Relaxed structures from a DFT study of interstitial Mg in SiC (F-43m)

They can include metastable forms and reference structures, such as a clean host or a free molecule. Learned potentials proposed many of the starting structures, and made any amorphous part.

A periodic cell (C36MgSi36, charge +2), relaxed in r2SCAN:
73
Lattice="0 -4.3567 8.7134 8.7134 0 4.3567 -4.3567 8.7134 0" pbc="T T T"
C 1.105 1.083 1.076
C -1.083 3.253 1.082
Si 2.185 0.009 2.183
Si 0.021 2.17 2.156
Si -2.162 4.348 2.168
Si 0.028 6.53 2.184
C -1.061 1.056 3.222
C 1.098 -1.092 3.25
C 3.277 1.077 3.259
C 1.096 3.251 3.254
C -1.08 5.441 3.252
C 3.241 5.417 3.28
C 1.104 7.619 3.265
Si 0.014 -0.015 4.34
Si 4.366 -0.01 4.347
Si 2.202 2.172 4.329
Si 0.036 4.373 4.32
Si -2.161 6.546 4.329
Si 8.696 0.017 4.373
Si 6.54 2.153 4.365
Si 4.359 4.343 4.352
Si 2.175 6.533 4.362
C 3.284 -1.105 5.431
C 1.133 1.057 5.412
C 5.45 1.071 5.441
C -1.048 3.289 5.398
C 3.27 3.258 5.429
C 1.099 5.436 5.441
C -3.271 5.468 5.41
C 3.276 7.609 5.437
C 5.434 5.423 5.466
Si 0.009 -2.188 6.531
Si 2.204 -0.027 6.521
Si 6.538 -0.025 6.512
Mg -2.169 2.168 6.525
Si 0.183 2.167 6.519
Si 4.348 2.162 6.505
Si 2.205 4.361 6.517
Si -2.163 4.521 6.521
Si 0.025 6.539 6.518
Si 4.353 6.533 6.542
C 1.103 -1.102 7.611
C 5.461 -1.101 7.612
C -1.047 1.046 7.647
C 3.271 1.078 7.609
C -3.29 3.294 7.647
C 1.128 3.279 7.626
C 5.431 3.27 7.581
C 3.278 5.434 7.614
C -1.058 5.473 7.632
Si 6.543 2.164 8.529
Si 2.187 -2.175 8.716
Si 6.537 -2.205 8.69
Si 0.035 -0.035 8.73
Si 4.339 -0.037 8.677
Si 2.188 2.162 8.703
Si 0.014 4.354 8.707
Si 4.362 4.352 8.698
Si -2.167 2.175 8.877
C 5.447 -3.272 9.791
C 3.272 -1.097 9.799
C 7.646 -1.13 9.771
C 5.417 1.046 9.762
C 1.102 1.082 9.797
C -1.058 3.281 9.828
C 3.245 3.282 9.779
Si 4.348 -2.203 10.878
Si 6.538 -0.184 10.883
Si 2.176 -0.021 10.881
Si 4.192 2.171 10.887
Si 2.168 4.365 10.888
C 7.628 -3.272 11.971
C 5.431 -1.135 11.993

A periodic cell (C72MgSi72, charge +2), relaxed in r2SCAN:
145
Lattice="-8.7134 -6.535 6.535 -8.7134 -6.535 -6.535 8.7134 -6.535 6.535" pbc="T T T"
C -9.809 -7.627 -5.441
Si -8.729 -8.71 -4.335
Si -6.538 -6.517 -4.334
C -9.807 -9.804 -3.261
C -7.624 -7.624 -3.266
C -5.444 -5.439 -3.261
Si -13.055 -10.868 -2.183
Si -10.893 -8.712 -2.18
Si -6.535 -8.713 -2.179
Si -8.71 -6.534 -2.179
Si -4.36 -6.534 -2.178
C -9.798 -11.975 -1.087
C -14.14 -11.945 -1.071
C -11.978 -9.795 -1.088
C -7.625 -9.803 -1.093
C -3.265 -9.805 -1.097
C -9.806 -7.621 -1.098
C -5.447 -7.624 -1.092
C -3.273 -5.452 -1.087
Si -13.061 -13.059 0.01
Si -0.03 -13.04 0.029
Si -10.896 -10.89 -0.005
Si -6.539 -10.909 -0.024
Si -2.181 -10.887 -0.001
Si -8.73 -8.717 -0.024
Si -4.342 -8.71 -0.023
Si -6.533 -6.518 -0.023
Si -2.175 -6.536 -0.005
Si -4.359 -4.351 -0.007
Si -0.01 -4.367 0.01
Si -2.201 -2.174 0.015
C -9.798 -14.156 1.094
C -14.139 -14.139 1.125
C -11.979 -11.977 1.092
C -7.623 -11.986 1.082
C -3.266 -11.984 1.085
C 1.092 -11.976 1.094
C -9.809 -9.799 1.083
C -5.427 -9.823 1.053
C -1.084 -9.806 1.083
C -7.645 -7.606 1.053
C -3.263 -7.628 1.083
C 1.088 -7.632 1.096
C -5.449 -5.44 1.082
C -1.091 -5.45 1.092
C -3.274 -3.27 1.094
C 1.069 -3.286 1.123
Si -6.536 -8.714 1.999
Si -8.744 -10.921 2.148
Si -4.327 -6.505 2.148
Si -13.055 -15.252 2.202
Si -10.895 -13.074 2.179
Si -6.539 -13.093 2.16
Si -2.182 -13.07 2.182
Si -13.073 -10.888 2.181
Si -4.348 -10.902 2.167
Si 0.002 -10.887 2.183
Si -10.913 -8.715 2.162
Si -2.156 -8.71 2.162
Si 2.178 -8.714 2.186
Si 0.003 -6.539 2.181
Si -2.176 -4.352 2.178
Si 2.18 -4.374 2.2
C -5.429 -12.015 3.247
C -7.659 -9.836 3.234
C -3.232 -9.823 3.247
C -9.837 -7.603 3.249
C -5.412 -7.591 3.232
C -9.806 -16.331 3.265
C -5.447 -16.334 3.266
C -11.978 -14.157 3.275
C -7.624 -14.162 3.266
C -3.265 -14.165 3.264
C -9.808 -11.986 3.271
C -1.084 -11.987 3.264
C -11.981 -9.802 3.267
C 1.089 -9.801 3.269
C -1.089 -7.624 3.267
C 3.268 -7.626 3.269
C 1.087 -5.453 3.273
C -3.263 -5.439 3.27
C 3.266 -3.268 3.269
Si -8.728 -17.405 4.358
Si -10.892 -15.249 4.357
Si -6.536 -15.248 4.356
Si -8.729 -13.093 4.353
Si -4.343 -13.092 4.359
Si -6.537 -11.07 4.357
Si -10.914 -10.908 4.353
Si -2.156 -10.908 4.36
Si 2.179 -10.884 4.357
Si -8.892 -8.713 4.357
Mg -6.535 -8.713 4.356
Si -4.179 -8.714 4.355
Si 0.003 -8.714 4.356
Si 4.353 -8.713 4.356
Si -2.157 -6.518 4.352
Si 2.177 -6.543 4.355
Si -6.534 -6.356 4.356
Si 0.001 -4.358 4.356
Si 4.353 -4.358 4.355
C -9.807 -18.51 5.442
C -7.624 -16.336 5.445
C -9.806 -14.167 5.448
C -5.446 -14.162 5.446
C -3.263 -11.987 5.442
C 1.088 -11.974 5.44
C -1.089 -9.802 5.446
C 3.268 -9.8 5.444
C 1.087 -7.625 5.443
C 5.444 -7.623 5.445
C 3.268 -5.453 5.438
C -7.644 -12.017 5.466
C -9.838 -9.822 5.466
C -5.412 -9.837 5.479
C -7.658 -7.59 5.479
C -3.234 -7.604 5.464
Si -8.71 -15.25 6.536
Si -4.359 -15.248 6.536
Si -2.176 -13.074 6.534
Si 0.003 -10.888 6.532
Si 2.178 -8.713 6.526
Si 0 -6.54 6.529
Si 4.353 -6.537 6.531
Si -6.538 -17.404 6.552
Si -6.532 -13.094 6.553
Si -4.327 -10.922 6.565
Si -2.157 -8.716 6.55
Si -6.535 -8.713 6.713
C -5.444 -16.331 7.631
C -3.273 -14.156 7.618
C -5.449 -11.986 7.629
C -1.091 -11.977 7.62
C -3.262 -9.799 7.63
C 1.087 -9.795 7.616
C 3.268 -7.63 7.616
Si -4.359 -13.076 8.718
Si -0.009 -13.06 8.702
Si -2.175 -10.891 8.717
Si 2.181 -10.867 8.694
Si 0.002 -8.712 8.712
Si 4.353 -8.713 8.711
C -3.273 -11.975 9.799
C 1.072 -11.945 9.781
Si -2.201 -13.053 10.895

A periodic cell (C36MgSi36, charge +2), relaxed in HSE06:
73
Lattice="0 -4.3567 8.7134 8.7134 0 4.3567 -4.3567 8.7134 0" pbc="T T T"
C 1.105 1.082 1.075
C -1.082 3.253 1.081
Si 2.184 0.008 2.183
Si 0.022 2.169 2.156
Si -2.163 4.348 2.168
Si 0.026 6.529 2.185
C -1.064 1.059 3.224
C 1.097 -1.092 3.252
C 3.277 1.078 3.258
C 1.095 3.252 3.254
C -1.081 5.44 3.253
C 3.243 5.419 3.277
C 1.103 7.617 3.265
Si 0.013 -0.013 4.341
Si 4.366 -0.009 4.346
Si 2.202 2.172 4.329
Si 0.034 4.371 4.322
Si -2.163 6.545 4.33
Si 8.699 0.014 4.372
Si 6.542 2.152 4.363
Si 4.36 4.343 4.351
Si 2.175 6.531 4.362
C 3.284 -1.104 5.432
C 1.132 1.06 5.415
C 5.452 1.071 5.44
C -1.051 3.285 5.402
C 3.271 3.258 5.428
C 1.098 5.436 5.441
C -3.27 5.465 5.414
C 3.276 7.609 5.436
C 5.436 5.425 5.463
Si 0.009 -2.188 6.531
Si 2.204 -0.026 6.521
Si 6.539 -0.025 6.512
Mg -2.17 2.169 6.524
Si 0.18 2.168 6.519
Si 4.35 2.162 6.505
Si 2.205 4.359 6.518
Si -2.164 4.518 6.522
Si 0.025 6.539 6.519
Si 4.354 6.533 6.542
C 1.103 -1.102 7.612
C 5.461 -1.1 7.612
C -1.051 1.05 7.643
C 3.273 1.079 7.61
C -3.287 3.29 7.643
C 1.126 3.277 7.625
C 5.433 3.268 7.583
C 3.277 5.435 7.614
C -1.06 5.47 7.63
Si 6.542 2.164 8.533
Si 2.188 -2.175 8.716
Si 6.537 -2.204 8.69
Si 0.033 -0.033 8.726
Si 4.342 -0.035 8.679
Si 2.187 2.163 8.703
Si 0.014 4.354 8.708
Si 4.361 4.352 8.698
Si -2.168 2.175 8.873
C 5.448 -3.272 9.791
C 3.273 -1.097 9.799
C 7.644 -1.128 9.774
C 5.422 1.049 9.765
C 1.1 1.081 9.796
C -1.061 3.278 9.826
C 3.246 3.279 9.781
Si 4.349 -2.203 10.879
Si 6.539 -0.18 10.883
Si 2.175 -0.021 10.881
Si 4.195 2.171 10.887
Si 2.168 4.364 10.888
C 7.63 -3.274 11.97
C 5.435 -1.133 11.99

A periodic cell (C36MgSi36, charge +1, net moment 1 μB), relaxed in HSE06:
73
Lattice="0 -4.3567 8.7134 8.7134 0 4.3567 -4.3567 8.7134 0" pbc="T T T"
C 1.103 1.084 1.077
C -1.081 3.253 1.082
Si 2.183 0.009 2.183
Si 0.021 2.17 2.158
Si -2.161 4.348 2.168
Si 0.025 6.53 2.183
C -1.064 1.058 3.222
C 1.096 -1.091 3.253
C 3.276 1.079 3.259
C 1.095 3.253 3.254
C -1.079 5.441 3.253
C 3.245 5.419 3.277
C 1.103 7.617 3.265
Si 0.011 -0.013 4.342
Si 4.365 -0.008 4.346
Si 2.201 2.173 4.33
Si 0.032 4.372 4.323
Si -2.163 6.545 4.331
Si 8.701 0.014 4.371
Si 6.543 2.153 4.363
Si 4.362 4.345 4.351
Si 2.176 6.531 4.361
C 3.283 -1.103 5.432
C 1.13 1.061 5.415
C 5.453 1.07 5.44
C -1.053 3.286 5.4
C 3.273 3.258 5.428
C 1.099 5.436 5.44
C -3.272 5.466 5.412
C 3.277 7.609 5.436
C 5.437 5.425 5.465
Si 0.009 -2.189 6.532
Si 2.202 -0.024 6.522
Si 6.538 -0.025 6.513
Mg -2.169 2.168 6.524
Si 0.174 2.167 6.52
Si 4.352 2.162 6.506
Si 2.204 4.359 6.517
Si -2.164 4.52 6.521
Si 0.023 6.537 6.518
Si 4.355 6.533 6.541
C 1.102 -1.102 7.612
C 5.459 -1.102 7.611
C -1.052 1.048 7.645
C 3.273 1.078 7.609
C -3.285 3.291 7.644
C 1.126 3.276 7.624
C 5.434 3.269 7.583
C 3.277 5.434 7.612
C -1.06 5.471 7.63
Si 6.542 2.163 8.532
Si 2.187 -2.176 8.715
Si 6.537 -2.205 8.69
Si 0.032 -0.031 8.726
Si 4.343 -0.033 8.68
Si 2.187 2.162 8.702
Si 0.013 4.355 8.707
Si 4.361 4.352 8.697
Si -2.167 2.175 8.874
C 5.448 -3.273 9.792
C 3.272 -1.097 9.799
C 7.644 -1.13 9.773
C 5.424 1.047 9.764
C 1.1 1.081 9.797
C -1.061 3.281 9.826
C 3.247 3.278 9.78
Si 4.349 -2.202 10.878
Si 6.54 -0.18 10.884
Si 2.177 -0.019 10.881
Si 4.2 2.17 10.886
Si 2.169 4.363 10.888
C 7.63 -3.276 11.971
C 5.435 -1.135 11.991

A periodic cell (C36MgSi36, charge +2), relaxed in DD-RSH-CAM:
73
Lattice="0 -4.3567 8.7134 8.7134 0 4.3567 -4.3567 8.7134 0" pbc="T T T"
C 1.105 1.082 1.075
C -1.082 3.254 1.081
Si 2.184 0.008 2.183
Si 0.021 2.169 2.156
Si -2.163 4.348 2.168
Si 0.026 6.529 2.185
C -1.064 1.059 3.223
C 1.096 -1.091 3.253
C 3.276 1.078 3.258
C 1.094 3.252 3.254
C -1.081 5.44 3.254
C 3.242 5.419 3.277
C 1.103 7.617 3.265
Si 0.013 -0.013 4.342
Si 4.365 -0.009 4.346
Si 2.202 2.172 4.329
Si 0.034 4.371 4.323
Si -2.163 6.546 4.331
Si 8.699 0.013 4.371
Si 6.542 2.152 4.363
Si 4.361 4.344 4.35
Si 2.175 6.531 4.362
C 3.284 -1.104 5.432
C 1.132 1.061 5.416
C 5.452 1.071 5.44
C -1.052 3.285 5.402
C 3.272 3.259 5.428
C 1.098 5.436 5.442
C -3.27 5.466 5.414
C 3.276 7.608 5.436
C 5.436 5.425 5.464
Si 0.009 -2.188 6.531
Si 2.205 -0.026 6.522
Si 6.539 -0.025 6.512
Mg -2.17 2.169 6.524
Si 0.178 2.168 6.519
Si 4.351 2.162 6.504
Si 2.205 4.359 6.518
Si -2.164 4.516 6.522
Si 0.025 6.539 6.519
Si 4.354 6.533 6.542
C 1.103 -1.101 7.611
C 5.461 -1.1 7.612
C -1.051 1.05 7.643
C 3.273 1.079 7.61
C -3.287 3.29 7.642
C 1.127 3.277 7.625
C 5.434 3.268 7.583
C 3.278 5.435 7.614
C -1.061 5.47 7.63
Si 6.543 2.164 8.534
Si 2.188 -2.175 8.715
Si 6.537 -2.205 8.691
Si 0.032 -0.032 8.725
Si 4.343 -0.035 8.68
Si 2.187 2.163 8.703
Si 0.013 4.353 8.707
Si 4.362 4.352 8.698
Si -2.168 2.175 8.872
C 5.448 -3.273 9.79
C 3.273 -1.096 9.799
C 7.644 -1.129 9.774
C 5.422 1.049 9.765
C 1.1 1.081 9.796
C -1.062 3.278 9.826
C 3.246 3.279 9.781
Si 4.349 -2.203 10.878
Si 6.539 -0.179 10.883
Si 2.175 -0.021 10.881
Si 4.196 2.171 10.887
Si 2.168 4.363 10.888
C 7.63 -3.275 11.97
C 5.435 -1.134 11.99

A periodic cell (C36MgSi36, charge +1, net moment 1 μB), relaxed in DD-RSH-CAM:
73
Lattice="0 -4.3567 8.7134 8.7134 0 4.3567 -4.3567 8.7134 0" pbc="T T T"
C 1.103 1.083 1.076
C -1.081 3.253 1.081
Si 2.183 0.009 2.183
Si 0.021 2.17 2.158
Si -2.161 4.349 2.168
Si 0.025 6.53 2.183
C -1.064 1.058 3.222
C 1.096 -1.091 3.254
C 3.276 1.079 3.258
C 1.095 3.254 3.254
C -1.08 5.441 3.253
C 3.245 5.419 3.277
C 1.103 7.617 3.265
Si 0.01 -0.012 4.343
Si 4.365 -0.008 4.346
Si 2.201 2.173 4.33
Si 0.032 4.371 4.324
Si -2.164 6.545 4.331
Si 8.702 0.013 4.371
Si 6.543 2.153 4.363
Si 4.363 4.345 4.35
Si 2.176 6.531 4.361
C 3.283 -1.103 5.432
C 1.13 1.061 5.415
C 5.453 1.07 5.439
C -1.053 3.286 5.401
C 3.274 3.258 5.427
C 1.099 5.436 5.44
C -3.272 5.466 5.413
C 3.277 7.608 5.436
C 5.437 5.425 5.466
Si 0.009 -2.189 6.532
Si 2.202 -0.024 6.522
Si 6.538 -0.025 6.513
Mg -2.169 2.168 6.524
Si 0.173 2.167 6.52
Si 4.352 2.162 6.506
Si 2.204 4.359 6.517
Si -2.164 4.519 6.521
Si 0.023 6.537 6.518
Si 4.355 6.533 6.542
C 1.102 -1.102 7.612
C 5.459 -1.102 7.611
C -1.052 1.049 7.645
C 3.274 1.078 7.609
C -3.285 3.291 7.644
C 1.126 3.276 7.624
C 5.434 3.269 7.582
C 3.278 5.434 7.612
C -1.06 5.471 7.63
Si 6.542 2.163 8.534
Si 2.187 -2.176 8.715
Si 6.537 -2.205 8.69
Si 0.031 -0.03 8.725
Si 4.344 -0.033 8.681
Si 2.187 2.161 8.702
Si 0.012 4.354 8.706
Si 4.362 4.352 8.698
Si -2.167 2.175 8.873
C 5.447 -3.274 9.791
C 3.272 -1.097 9.798
C 7.644 -1.131 9.773
C 5.424 1.047 9.764
C 1.1 1.081 9.797
C -1.061 3.281 9.827
C 3.247 3.277 9.78
Si 4.349 -2.202 10.878
Si 6.54 -0.179 10.884
Si 2.176 -0.019 10.881
Si 4.201 2.17 10.886
Si 2.169 4.362 10.887
C 7.63 -3.276 11.971
C 5.435 -1.135 11.991
